Relaxed structures: CsRb2TlCl6

In CsRb2TlCl6, every Cs atom was replaced by Na or K. Each began in the structure of CsRb2TlCl6, and the atoms and the lattice relaxed within its symmetry.

CsRb2TlCl6 (R3), relaxed in PBEsol (our DFT code):
{"group": "R3", "cell": {"a": 7.921, "c": 20.133}, "sites": [["Cl", "9b", 0.0175, 0.7487, 0.5902], ["Cl", "9b", 0.08, 0.3721, 0.1071], ["Cs", "3a", 0, 0, 0.0008], ["Rb", "3a", 0, 0, 0.2113], ["Rb", "3a", 0, 0, 0.7208], ["Tl", "3a", 0, 0, 0.5102]]}

CsRb2TlCl6 (R3), relaxed in SG4 (VASP):
{"group": "R3", "cell": {"a": 7.978, "c": 20.404}, "sites": [["Cl", "9b", 0.0182, 0.7507, 0.5895], ["Cl", "9b", 0.0819, 0.3739, 0.1082], ["Cs", "3a", 0, 0, 0.0002], ["Rb", "3a", 0, 0, 0.2115], ["Rb", "3a", 0, 0, 0.7198], ["Tl", "3a", 0, 0, 0.5104]]}

CsRb2TlCl6 (R3), relaxed in LDA (Quantum ESPRESSO):
{"group": "R3", "cell": {"a": 7.785, "c": 19.299}, "sites": [["Cl", "9b", 0.0366, 0.4108, 0.2286], ["Cl", "9b", 0.0776, 0.6786, 0.0743], ["Cs", "3a", 0, 0, 0], ["Rb", "3a", 0, 0, 0.2766], ["Rb", "3a", 0, 0, 0.7895], ["Tl", "3a", 0, 0, 0.4903]]}

CsRb2TlCl6 (R3), relaxed in r2SCAN+SOC (our DFT code):
{"group": "R3", "cell": {"a": 8.029, "c": 20.116}, "sites": [["Cl", "9b", 0.0403, 0.291, 0.5601], ["Cl", "9b", 0.0838, 0.6843, 0.077], ["Cs", "3a", 0, 0, 0.9992], ["Rb", "3a", 0, 0, 0.2773], ["Rb", "3a", 0, 0, 0.7872], ["Tl", "3a", 0, 0, 0.49]]}

CsRb2TlCl6 (R3), relaxed in HSE06 (our DFT code):
{"group": "R3", "cell": {"a": 8.023, "c": 20.49}, "sites": [["Cl", "9b", 0.0387, 0.2897, 0.5584], ["Cl", "9b", 0.0848, 0.6848, 0.0778], ["Cs", "3a", 0, 0, 0.9995], ["Rb", "3a", 0, 0, 0.2792], ["Rb", "3a", 0, 0, 0.7881], ["Tl", "3a", 0, 0, 0.4896]]}

CsRb2TlCl6 (R3), relaxed in HISS (our DFT code):
{"group": "R3", "cell": {"a": 7.966, "c": 20.331}, "sites": [["Cl", "9b", 0.0388, 0.2891, 0.5584], ["Cl", "9b", 0.0854, 0.6854, 0.078], ["Cs", "3a", 0, 0, 0.9988], ["Rb", "3a", 0, 0, 0.2793], ["Rb", "3a", 0, 0, 0.7882], ["Tl", "3a", 0, 0, 0.4896]]}

CsRb2TlCl6 (R3), relaxed in WC (SIESTA):
{"group": "R3", "cell": {"a": 7.954, "c": 19.132}, "sites": [["Cl", "9b", 0.0344, 0.413, 0.231], ["Cl", "9b", 0.0786, 0.6755, 0.0728], ["Cs", "3a", 0, 0, 0.0048], ["Rb", "3a", 0, 0, 0.2718], ["Rb", "3a", 0, 0, 0.785], ["Tl", "3a", 0, 0, 0.492]]}

NaRb2TlCl6 (R-3), relaxed in PBEsol (our DFT code):
{"group": "R-3", "cell": {"a": 7.534, "c": 17.617}, "sites": [["Cl", "18f", 0.016, 0.4426, 0.7505], ["Na", "3b", 0, 0, 0.5], ["Rb", "6c", 0, 0, 0.2471], ["Tl", "3a", 0, 0, 0]]}

NaRb2TlCl6 (R-3), relaxed in SG4 (VASP):
{"group": "R-3", "cell": {"a": 7.571, "c": 17.836}, "sites": [["Cl", "18f", 0.0172, 0.4457, 0.7497], ["Na", "3b", 0, 0, 0.5], ["Rb", "6c", 0, 0, 0.2463], ["Tl", "3a", 0, 0, 0]]}

NaRb2TlCl6 (R-3), relaxed in r2SCAN+SOC (our DFT code):
{"group": "R-3", "cell": {"a": 7.538, "c": 17.827}, "sites": [["Cl", "18f", 0.0134, 0.4492, 0.7495], ["Na", "3b", 0, 0, 0.5], ["Rb", "6c", 0, 0, 0.2492], ["Tl", "3a", 0, 0, 0]]}

NaRb2TlCl6 (R-3), relaxed in HSE06 (our DFT code):
{"group": "R-3", "cell": {"a": 7.588, "c": 18.024}, "sites": [["Cl", "18f", 0.0169, 0.4487, 0.7488], ["Na", "3b", 0, 0, 0.5], ["Rb", "6c", 0, 0, 0.248], ["Tl", "3a", 0, 0, 0]]}

NaRb2TlCl6 (R-3), relaxed in HISS (our DFT code):
{"group": "R-3", "cell": {"a": 7.535, "c": 17.87}, "sites": [["Cl", "18f", 0.0174, 0.4492, 0.7488], ["Na", "3b", 0, 0, 0.5], ["Rb", "6c", 0, 0, 0.2475], ["Tl", "3a", 0, 0, 0]]}

KRb2TlCl6 (R-3), relaxed in PBEsol (our DFT code):
{"group": "R-3", "cell": {"a": 7.89, "c": 17.969}, "sites": [["Cl", "18f", 0.0409, 0.4311, 0.7503], ["K", "3b", 0, 0, 0.5], ["Rb", "6c", 0, 0, 0.2331], ["Tl", "3a", 0, 0, 0]]}

KRb2TlCl6 (R-3), relaxed in SG4 (VASP):
{"group": "R-3", "cell": {"a": 7.946, "c": 18.25}, "sites": [["Cl", "18f", 0.0431, 0.4331, 0.7493], ["K", "3b", 0, 0, 0.5], ["Rb", "6c", 0, 0, 0.2308], ["Tl", "3a", 0, 0, 0]]}

KRb2TlCl6 (R-3), relaxed in LDA (Quantum ESPRESSO):
{"group": "R-3", "cell": {"a": 7.748, "c": 17.099}, "sites": [["Cl", "18f", 0.0383, 0.4274, 0.7528], ["K", "3b", 0, 0, 0.5], ["Rb", "6c", 0, 0, 0.2388], ["Tl", "3a", 0, 0, 0]]}

KRb2TlCl6 (R-3), relaxed in r2SCAN+SOC (our DFT code):
{"group": "R-3", "cell": {"a": 7.934, "c": 18.021}, "sites": [["Cl", "18f", 0.0395, 0.4346, 0.7497], ["K", "3b", 0, 0, 0.5], ["Rb", "6c", 0, 0, 0.2373], ["Tl", "3a", 0, 0, 0]]}

KRb2TlCl6 (R-3), relaxed in HSE06 (our DFT code):
{"group": "R-3", "cell": {"a": 7.961, "c": 18.382}, "sites": [["Cl", "18f", 0.0423, 0.4347, 0.7484], ["K", "3b", 0, 0, 0.5], ["Rb", "6c", 0, 0, 0.2335], ["Tl", "3a", 0, 0, 0]]}

KRb2TlCl6 (R-3), relaxed in HISS (our DFT code):
{"group": "R-3", "cell": {"a": 7.91, "c": 18.222}, "sites": [["Cl", "18f", 0.0431, 0.4349, 0.7484], ["K", "3b", 0, 0, 0.5], ["Rb", "6c", 0, 0, 0.2332], ["Tl", "3a", 0, 0, 0]]}

KRb2TlCl6 (R-3), relaxed in WC (SIESTA):
{"group": "R-3", "cell": {"a": 7.907, "c": 17.544}, "sites": [["Cl", "18f", 0.0409, 0.4282, 0.7532], ["K", "3b", 0, 0, 0.5], ["Rb", "6c", 0, 0, 0.237], ["Tl", "3a", 0, 0, 0]]}
